Monoclinic Ta2NbW3CN5 from first principles

Ta2NbW3CN5 was modelled from Nb3W3CN5 (Pm; itself made from WN by substitution) by replacing 66.7% of the Nb by Ta in an ordered pattern.

VASP relaxed the cell in LDA, with PBE PAW potentials (C, N, Nb_sv, Ta_pv, W_sv), a 520 eV cutoff, Gaussian smearing of 0.1 eV. A copy was also relaxed with the machine-learned potential SevenNet-0.

Computing times, on virtual CPUs of a shared server
Method | k-points | One run
LDA (VASP) | 6×11×4 | 3.4 min on 2 CPUs
r2SCAN (VASP) | 6×11×4 | 2.3 min on 6 CPUs
SevenNet-0 | n/a | under 1 s on 1 CPU
One run is the wall time to compute the 12-atom cell from scratch, at fixed geometry with those k-points, plus any analysis of its bands, orbitals and charges, which differs between methods.

The density of states is a broadened average over interpolated bands, and can be 20% or more from the value at the Fermi level itself. The formation energy's elemental references include diamond-cubic C.

Method | Formation energy (eV/atom) | Volume per atom (Å³) | Bulk modulus (GPa) | Density of states within 0.4 eV of E_F (states/eV per atom)
LDA | −1.015 | 10.27 | n/a | 0.28
SevenNet-0 | −0.489 | 10.88 | 324 | n/a

It has no band gap in LDA.

At 0 K, SevenNet-0 finds no imaginary vibration in a supercell of 48 atoms.

The crystal is monoclinic (Pm). Its primitive cell in fractional coordinates:
a, b, c = 5.006, 2.895, 8.502 Å; α, β, γ = 90°, 90.14°, 90°
C 0.1656 0 0.6651
N 0.1651 0 0.002
N 0.1663 0 0.333
N 0.666 0.5 0.999
N 0.6702 0.5 0.3331
N 0.6675 0.5 0.6673
Ta 0.9979 0.5 0.8331
Ta 0.5009 0 0.5001
Nb 0.501 0 0.1663
W 0.9986 0.5 0.167
W 0.0025 0.5 0.5011
W 0.4984 0 0.8329